Crystal record: V3Ni4 (I4/mmm)

This crystal was derived from Ta3Ni4 (I4/mmm) by replacing Ta by V.

We optimised the atoms and lattice with plane-wave r2SCAN in VASP, keeping the symmetry. For comparison we relaxed it with PBEsol (VASP) and the machine-learned potential MACE-MPA-0.

Computing times, on virtual CPUs of a shared Intel Xeon server
Method | k-points | One run
r2SCAN (VASP) | 11×11×11 | 3.1 min on 8 CPUs
PBEsol (VASP) | 11×11×11 | 2.7 min on 2 CPUs
MACE-MPA-0 | n/a | under 1 s on 1 CPU
One run is the wall time to compute the 7-atom cell from scratch, at fixed geometry with those k-points, plus any analysis of its bands, orbitals and charges, which differs between methods.

The properties listed below are for a state with no moment on Ni. The density of states is a broadened average over interpolated bands, and can be 20% or more from the value at the Fermi level itself.

{"space_group": "I4/mmm (No. 139)", "abc_angstrom": [2.965, 2.965, 18.495], "angles": [90, 90, 90], "sites": [["Ni", "4e", 0, 0, 0.1408], ["Ni", "4e", 0, 0, 0.4323], ["V", "2a", 0, 0, 0], ["V", "4e", 0, 0, 0.2925]]}

Formation energy (eV/atom): r2SCAN gives −0.178, PBEsol gives −0.193, MACE-MPA-0 gives −0.148
Volume per atom (Å³): r2SCAN gives 11.61, PBEsol gives 11.45, MACE-MPA-0 gives 11.99
Bulk modulus (GPa): MACE-MPA-0 gives 187
Density of states at E_F (states/eV per atom): r2SCAN gives 0.79, PBEsol gives 0.94

It has no band gap in r2SCAN, and the states at the Fermi level are mainly V d and Ni d.

At 0 K, MACE-MPA-0 finds it unstable, with imaginary vibration in a supercell of 28 atoms (down to 74i cm⁻¹).